Hg2Zn5S7 (R3m)

Hg2Zn5S7 was modelled from Mg2Zn5S7 (R3m; itself made from ZnS by substitution) by replacing Mg by Hg.

Structure relaxed by r2SCAN in our DFT code. Relaxed separately: the hybrid HSE06 (our DFT code) and PBEsol (our DFT code).

Computing times, on virtual CPUs of a shared AMD EPYC server
Method | k-points | One run
r2SCAN (our DFT code) | 7×7×7 | 2.9 min on 1 CPU
PBEsol (our DFT code) | 7×7×7 | 1.8 min on 1 CPU
MS1 (VASP) | 7×7×7 | not given
r2SCAN+rVV10 (our DFT code) | 7×7×7 | 1.7 min on 1 CPU
HSE06 (our DFT code) | 4×4×4 | 75 s on 4 CPUs
HISS (our DFT code) | 4×4×4 | 96 s on 4 CPUs
One run is the wall time to compute the 14-atom cell from scratch, at fixed geometry with those k-points, plus any analysis of its bands, orbitals and charges, which differs between methods. Semilocal runs correct the energies, forces and stresses of HSE06 (our DFT code) and HISS (our DFT code) for a coarse k-mesh, and a single run's time leaves them out.

Spin-orbit coupling is left out of the properties listed below, though the crystal holds Hg. The formation energy's elemental references include the S8 molecule. The HSE06 k-mesh is coarse, which can put its gap about 0.1 eV off.

Band gap (eV): r2SCAN gives 0.75, HSE06 gives 1.39, PBEsol gives 0.39
Formation energy (eV/atom): r2SCAN gives −0.747, HSE06 gives −0.740, PBEsol gives −0.620
Volume per atom (Å³): r2SCAN gives 21.27, HSE06 gives 21.59, PBEsol gives 20.84
Bulk modulus (GPa): r2SCAN gives 71, PBEsol gives 71
Harmonic-mean electron mass (m_e): r2SCAN gives 0.171, HSE06 gives 0.196
Harmonic-mean hole mass (m_e): r2SCAN gives 0.48, HSE06 gives 0.51

In r2SCAN the gap is direct; the valence edge is mainly S p; the conduction edge is mainly Hg s and S s. The hybrid HISS in our DFT code disagrees on the band gap, giving 1.83 eV.

At 0 K, PBEsol finds no imaginary vibration at the zone centre.

The crystal is trigonal (R3m). Its primitive cell in extended XYZ format, in Å:
14
Lattice="-3.8919 0 0 1.9459 -3.3705 0 1.9459 1.1235 22.6965" pbc="T T T"
Hg 0 -2.247 3.128
Hg -1.946 -1.123 6.785
S 0 0 1.985
S 0 -2.247 5.627
S -1.946 -1.123 9.304
S 0 -2.247 12.381
S 1.946 -1.123 15.466
S 0 -2.247 18.54
S 0 0 21.625
Zn 0 -2.247 22.367
Zn 0 -2.247 10.047
Zn 1.946 -1.123 13.135
Zn 0 -2.247 16.213
Zn 0 0 19.294